Relaxed structures: SrNiRuGe2

In SrNiRuGe2, a fraction x of the Ge atoms was replaced by Si. Every composition used one cell of 10 atoms with 4 of these sites, and the atoms and the lattice relaxed.

SrNiRuGe2 (F222), relaxed in PBEsol (our DFT code):
{"group": "F222", "cell": {"a": 5.742, "b": 5.744, "c": 10.9}, "sites": [["Ge", "8g", 0, 0, 0.3669], ["Ni", "4d", 0.25, 0.25, 0.75], ["Ru", "4c", 0.25, 0.25, 0.25], ["Sr", "4a", 0, 0, 0]]}

SrNiRuGe2 (F222), relaxed in vdW-DF3-opt2 (Quantum ESPRESSO):
{"group": "F222", "cell": {"a": 5.766, "b": 5.769, "c": 10.987}, "sites": [["Ge", "8g", 0, 0, 0.3666], ["Ni", "4d", 0.25, 0.25, 0.75], ["Ru", "4c", 0.25, 0.25, 0.25], ["Sr", "4a", 0, 0, 0]]}

Sr2Ni2Ru2SiGe3 (C2), relaxed in PBEsol (our DFT code):
{"group": "C2", "cell": {"a": 5.722, "b": 10.8, "c": 5.726, "beta": 90.13}, "sites": [["Ge", "2a", 0, 0.3708, 0], ["Ge", "2b", 0, 0.1313, 0.5], ["Ge", "2b", 0, 0.8658, 0.5], ["Ni", "4c", 0.2485, 0.7475, 0.7531], ["Ru", "4c", 0.2491, 0.7482, 0.2461], ["Si", "2a", 0, 0.6402, 0], ["Sr", "2a", 0, 0, 0], ["Sr", "2b", 0, 0.5006, 0.5]]}

SrNiRuSiGe (C2221), relaxed in PBEsol (our DFT code):
{"group": "C222_1", "cell": {"a": 5.705, "b": 10.694, "c": 5.703}, "sites": [["Ge", "4b", 0, 0.3771, 0.25], ["Ni", "4a", 0.2472, 0, 0.5], ["Ru", "4a", 0.2485, 0, 0], ["Si", "4b", 0, 0.1088, 0.25], ["Sr", "4b", 0, 0.2495, 0.75]]}

SrNiRuSiGe (C2221), relaxed in vdW-DF3-opt2 (Quantum ESPRESSO):
{"group": "C222_1", "cell": {"a": 5.734, "b": 10.769, "c": 5.734}, "sites": [["Ge", "4b", 0, 0.3772, 0.25], ["Ni", "4a", 0.2474, 0, 0.5], ["Ru", "4a", 0.2489, 0, 0], ["Si", "4b", 0, 0.1082, 0.25], ["Sr", "4b", 0, 0.2495, 0.75]]}

SrNiRuSiGe (C2221), relaxed in HSE06 (our DFT code):
{"group": "C222_1", "cell": {"a": 5.72, "b": 10.909, "c": 5.719}, "sites": [["Ge", "4b", 0, 0.382, 0.25], ["Ni", "4a", 0.2463, 0, 0.5], ["Ru", "4a", 0.2475, 0, 0], ["Si", "4b", 0, 0.1044, 0.25], ["Sr", "4b", 0, 0.2497, 0.75]]}

Sr2Ni2Ru2Si3Ge (C2), relaxed in PBEsol (our DFT code):
{"group": "C2", "cell": {"a": 5.682, "b": 10.607, "c": 5.684, "beta": 90.17}, "sites": [["Ge", "2b", 0, 0.8721, 0.5], ["Ni", "4c", 0.2486, 0.2476, 0.2474], ["Ru", "4c", 0.2494, 0.2483, 0.7529], ["Si", "2a", 0, 0.3625, 0], ["Si", "2a", 0, 0.6343, 0], ["Si", "2b", 0, 0.139, 0.5], ["Sr", "2a", 0, 0.0004, 0], ["Sr", "2b", 0, 0.5, 0.5]]}

SrNiRuSi2 (F222), relaxed in r2SCAN (our DFT code):
{"group": "F222", "cell": {"a": 5.681, "b": 5.682, "c": 10.85}, "sites": [["Ni", "4d", 0.25, 0.25, 0.75], ["Ru", "4c", 0.25, 0.25, 0.25], ["Si", "8g", 0, 0, 0.3596], ["Sr", "4a", 0, 0, 0]]}

SrNiRuSi2 (F222), relaxed in PBEsol (our DFT code):
{"group": "F222", "cell": {"a": 5.662, "b": 5.664, "c": 10.504}, "sites": [["Ni", "4c", 0.25, 0.25, 0.25], ["Ru", "4d", 0.25, 0.25, 0.75], ["Si", "8g", 0, 0, 0.365], ["Sr", "4a", 0, 0, 0]]}

SrNiRuSi2 (F222), relaxed in vdW-DF3-opt2 (Quantum ESPRESSO):
{"group": "F222", "cell": {"a": 5.699, "b": 5.7, "c": 10.561}, "sites": [["Ni", "4c", 0.25, 0.25, 0.25], ["Ru", "4d", 0.25, 0.25, 0.75], ["Si", "8g", 0, 0, 0.3649], ["Sr", "4a", 0, 0, 0]]}

SrNiRuSi2 (F222), relaxed in HSE06 (our DFT code):
{"group": "F222", "cell": {"a": 5.663, "b": 5.665, "c": 10.799}, "sites": [["Ni", "4d", 0.25, 0.25, 0.75], ["Ru", "4c", 0.25, 0.25, 0.25], ["Si", "8g", 0, 0, 0.3593], ["Sr", "4a", 0, 0, 0]]}
